Relaxed structures: SrHg3

Films of SrHg3 with (0001) faces were cut to different thicknesses. Each has the bulk's composition, and bare surfaces. The in-plane lattice was held at the bulk's, and all atoms relaxed.

SrHg3 (P63/mmc), relaxed in PBEsol (GPAW):
{"group": "P6_3/mmc", "cell": {"a": 6.895, "c": 5.083}, "sites": [["Hg", "6h", 0.1541, 0.3082, 0.75], ["Sr", "2c", "1/3", "2/3", 0.25]]}

The (0001) surface of SrHg3 (P63/mmc), 5.1 Å film, relaxed in r2SCAN (VASP):
8
Lattice="7.0167 0 0 -3.5083 6.0766 0 0 0 15.5466" pbc="T T F"
Hg 1.609 0.929 6.36
Hg 5.408 0.929 6.36
Hg 3.508 4.219 6.36
Sr 0 4.051 6.696
Sr 3.508 2.026 8.851
Hg 0 1.858 9.186
Hg -1.899 5.148 9.186
Hg 1.899 5.148 9.186

The (0001) surface of SrHg3 (P63/mmc), 5.1 Å film, relaxed in PBEsol (GPAW):
8
Lattice="6.8955 0 0 -3.4477 5.9716 0 0 0 15.5466" pbc="T T F"
Hg 1.592 0.919 6.408
Hg 5.303 0.919 6.408
Hg 3.448 4.133 6.408
Sr 0 3.981 6.649
Sr 3.448 1.991 8.898
Hg 0 1.838 9.138
Hg -1.856 5.052 9.138
Hg 1.856 5.052 9.138

The (0001) surface of SrHg3 (P63/mmc), 7.6 Å film, relaxed in r2SCAN (VASP):
12
Lattice="7.0167 0 0 -3.5083 6.0766 0 0 0 18.0933" pbc="T T F"
Hg 1.644 0.949 6.323
Hg 5.373 0.949 6.323
Hg 3.508 4.178 6.323
Sr 0 4.051 6.553
Hg 0 1.826 9.047
Sr 3.508 2.026 9.047
Hg -1.927 5.164 9.047
Hg 1.927 5.164 9.047
Sr 0 4.051 11.541
Hg 1.644 0.949 11.77
Hg 5.373 0.949 11.77
Hg 3.508 4.178 11.77

The (0001) surface of SrHg3 (P63/mmc), 7.6 Å film, relaxed in PBEsol (GPAW):
12
Lattice="6.8955 0 0 -3.4477 5.9716 0 0 0 18.0933" pbc="T T F"
Hg 1.593 0.92 6.386
Hg 5.302 0.92 6.386
Hg 3.448 4.132 6.386
Sr 0 3.981 6.521
Hg 0 1.817 9.047
Sr 3.448 1.991 9.047
Hg -1.875 5.063 9.047
Hg 1.875 5.063 9.047
Sr 0 3.981 11.572
Hg 1.593 0.92 11.707
Hg 5.302 0.92 11.707
Hg 3.448 4.132 11.707

The (0001) surface of SrHg3 (P63/mmc), 10.2 Å film, relaxed in r2SCAN (VASP):
16
Lattice="7.0167 0 0 -3.5083 6.0766 0 0 0 20.6399" pbc="T T F"
Hg 1.605 0.927 6.289
Hg 5.412 0.927 6.289
Hg 3.508 4.223 6.289
Sr 0 4.051 6.474
Sr 3.508 2.026 8.943
Hg 0 1.863 9.013
Hg -1.895 5.145 9.013
Hg 1.895 5.145 9.013
Hg 1.613 0.931 11.627
Hg 5.404 0.931 11.627
Hg 3.508 4.214 11.627
Sr 0 4.051 11.697
Sr 3.508 2.026 14.166
Hg 0 1.853 14.351
Hg -1.903 5.15 14.351
Hg 1.903 5.15 14.351

The (0001) surface of SrHg3 (P63/mmc), 10.2 Å film, relaxed in PBEsol (GPAW):
16
Lattice="6.8955 0 0 -3.4477 5.9716 0 0 0 20.6399" pbc="T T F"
Hg 1.562 0.902 6.367
Hg 5.333 0.902 6.367
Hg 3.448 4.167 6.367
Sr 0 3.981 6.469
Hg 0 1.837 9.032
Sr 3.448 1.991 8.95
Hg -1.857 5.053 9.032
Hg 1.857 5.053 9.032
Hg 1.591 0.919 11.608
Hg 5.304 0.919 11.608
Hg 3.448 4.134 11.608
Sr 0 3.981 11.69
Sr 3.448 1.991 14.171
Hg 0 1.804 14.273
Hg -1.885 5.07 14.273
Hg 1.885 5.07 14.273
